Relaxed structures: TaNbS8

Shear strain was applied to TaNbS8 between [100] and [001]. The strain is the decrease of the right angle between them, in hundredths of a radian. Only the atoms relaxed in the strained cells.

TaNbS8 (P422), relaxed in TPSS (VASP):
{"group": "P422", "cell": {"a": 5.548, "c": 6.151}, "sites": [["Nb", "1a", 0, 0, 0], ["S", "8p", 0.1278, 0.3497, 0.2519], ["Ta", "1b", 0, 0, 0.5]]}

TaNbS8 (P422), +1.2% shear strain between [100] and [001], relaxed in r2SCAN (VASP):
{"group": "P2", "cell": {"a": 5.532, "b": 5.532, "c": 6.161, "beta": 90.69}, "sites": [["Nb", "1b", 0, 0.0001, 0.5], ["S", "2e", 0.1248, 0.3491, 0.7522], ["S", "2e", 0.1248, 0.6509, 0.2501], ["S", "2e", 0.3491, 0.8752, 0.7526], ["S", "2e", 0.3492, 0.1248, 0.2505], ["Ta", "1a", 0, 0.9999, 0]]}

TaNbS8 (P422), +1.2% shear strain between [100] and [001], relaxed in PBEsol (GPAW):
{"group": "P2", "cell": {"a": 5.47, "b": 5.47, "c": 6.097, "beta": 90.69}, "sites": [["Nb", "1b", 0, 0, 0.5], ["S", "2e", 0.1292, 0.3475, 0.7516], ["S", "2e", 0.1292, 0.6525, 0.2508], ["S", "2e", 0.3475, 0.8708, 0.7523], ["S", "2e", 0.3476, 0.1292, 0.2515], ["Ta", "1a", 0, 0, 0]]}

TaNbS8 (P422), +2.4% shear strain between [100] and [001], relaxed in r2SCAN (VASP):
{"group": "P2", "cell": {"a": 5.532, "b": 5.532, "c": 6.161, "beta": 91.38}, "sites": [["Nb", "1b", 0, 0.0003, 0.5], ["S", "2e", 0.1248, 0.3492, 0.7534], ["S", "2e", 0.1249, 0.6509, 0.2513], ["S", "2e", 0.3491, 0.8752, 0.7541], ["S", "2e", 0.3493, 0.1247, 0.252], ["Ta", "1a", 0, 0.9998, 0]]}

TaNbS8 (P422), +2.4% shear strain between [100] and [001], relaxed in PBEsol (GPAW):
{"group": "P2", "cell": {"a": 5.471, "b": 5.47, "c": 6.098, "beta": 91.38}, "sites": [["Nb", "1b", 0, 0, 0.5], ["S", "2e", 0.1292, 0.3475, 0.7528], ["S", "2e", 0.1293, 0.6525, 0.252], ["S", "2e", 0.3475, 0.8708, 0.7541], ["S", "2e", 0.3477, 0.1292, 0.2533], ["Ta", "1a", 0, 0, 0]]}

TaNbS8 (P422), +3.6% shear strain between [100] and [001], relaxed in r2SCAN (VASP):
{"group": "P2", "cell": {"a": 5.533, "b": 5.532, "c": 6.161, "beta": 92.06}, "sites": [["Nb", "1b", 0, 0.0004, 0.5], ["S", "2e", 0.1248, 0.3492, 0.7546], ["S", "2e", 0.1249, 0.6509, 0.2525], ["S", "2e", 0.3492, 0.8752, 0.7556], ["S", "2e", 0.3495, 0.1247, 0.2535], ["Ta", "1a", 0, 0.9997, 0]]}

TaNbS8 (P422), +3.6% shear strain between [100] and [001], relaxed in PBEsol (GPAW):
{"group": "P2", "cell": {"a": 5.471, "b": 5.47, "c": 6.098, "beta": 92.06}, "sites": [["Nb", "1b", 0, 0.0001, 0.5], ["S", "2e", 0.1293, 0.3476, 0.754], ["S", "2e", 0.1294, 0.6525, 0.2532], ["S", "2e", 0.3476, 0.8708, 0.756], ["S", "2e", 0.3478, 0.1291, 0.2552], ["Ta", "1a", 0, 0, 0]]}

TaNbS8 (P422), +3.6% shear strain between [100] and [001], relaxed in TPSS (VASP):
{"group": "P2", "cell": {"a": 5.549, "b": 5.548, "c": 6.151, "beta": 92.06}, "sites": [["Nb", "1b", 0, 0.0002, 0.5], ["S", "2e", 0.1277, 0.3498, 0.7555], ["S", "2e", 0.128, 0.6503, 0.2517], ["S", "2e", 0.3498, 0.8722, 0.7571], ["S", "2e", 0.35, 0.1276, 0.2533], ["Ta", "1a", 0, 0.9999, 0]]}
